Relaxed structures: Pd3P

The outermost plane of Pd on both faces of a (010) film of Pd3P was replaced by Sc, Pt or Au. The film has 16 atoms in its cell. They relaxed, at the in-plane lattice that an earlier step gave it.

A (010) film of Pd3P, about 7 Å thick, relaxed in PBEsol:
16
Lattice="5.1312 0 0 0 6.0222 0 0 0 19.4597" pbc="T T F"
Pd 1.781 1.278 6.735
Pd 0.784 4.289 6.735
Pd 4.405 0.353 7.611
Pd 3.292 3.364 7.611
P 0.206 2.418 7.903
P 2.36 5.429 7.903
Pd 1.527 0.914 9.46
Pd 1.038 3.925 9.46
Pd 4.093 2.097 9.999
Pd 3.604 5.109 9.999
P 2.772 0.593 11.556
P 4.925 3.604 11.556
Pd 1.839 2.658 11.849
Pd 0.727 5.669 11.849
Pd 4.347 1.733 12.725
Pd 3.35 4.744 12.725

A (010) film of Pd3P, about 7 Å thick, with Sc for the outermost Pd, relaxed in PBEsol:
16
Lattice="5.1312 0 0 0 6.0222 0 0 0 18.9905" pbc="T T F"
Sc 2.195 1.352 6.226
Sc 0.371 4.363 6.226
P 0.211 2.257 7.548
P 2.355 5.268 7.548
Pd 4.476 0.155 7.684
Pd 3.221 3.166 7.684
Pd 1.703 1.031 8.981
Pd 0.862 4.042 8.981
Pd 4.269 1.98 10.01
Pd 3.428 4.991 10.01
Pd 1.91 2.856 11.307
Pd 0.655 5.867 11.307
P 2.776 0.754 11.442
P 4.92 3.765 11.442
Sc 4.76 1.66 12.764
Sc 2.937 4.671 12.764

A (010) film of Pd3P, about 7 Å thick, with Pt for the outermost Pd, relaxed in PBEsol:
16
Lattice="5.1312 0 0 0 6.0222 0 0 0 18.9905" pbc="T T F"
Pd 4.36 1.205 6.751
Pd 3.337 4.216 6.751
Pt 1.796 2.112 7
Pt 0.769 5.123 7
P 2.621 0.144 7.679
P 5.076 3.155 7.679
Pd 3.892 2.323 9.424
Pd 3.805 5.334 9.424
Pd 1.326 0.688 9.567
Pd 1.24 3.699 9.567
P 0.055 2.867 11.311
P 2.51 5.878 11.311
Pt 4.362 0.899 11.99
Pt 3.335 3.91 11.99
Pd 1.794 1.806 12.239
Pd 0.772 4.817 12.239

A (010) film of Pd3P, about 7 Å thick, with Au for the outermost Pd, relaxed in PBEsol:
16
Lattice="5.1312 0 0 0 6.0222 0 0 0 18.9905" pbc="T T F"
Au 1.792 1.322 6.397
Au 0.774 4.333 6.397
Pd 4.32 0.435 7.08
Pd 3.377 3.446 7.08
P 0.158 2.382 7.749
P 2.408 5.393 7.749
Pd 1.33 0.778 9.289
Pd 1.236 3.789 9.289
Pd 3.895 2.233 9.701
Pd 3.801 5.245 9.701
P 2.723 0.629 11.241
P 4.974 3.64 11.241
Pd 1.754 2.576 11.911
Pd 0.811 5.587 11.911
Au 4.357 1.689 12.593
Au 3.34 4.701 12.593
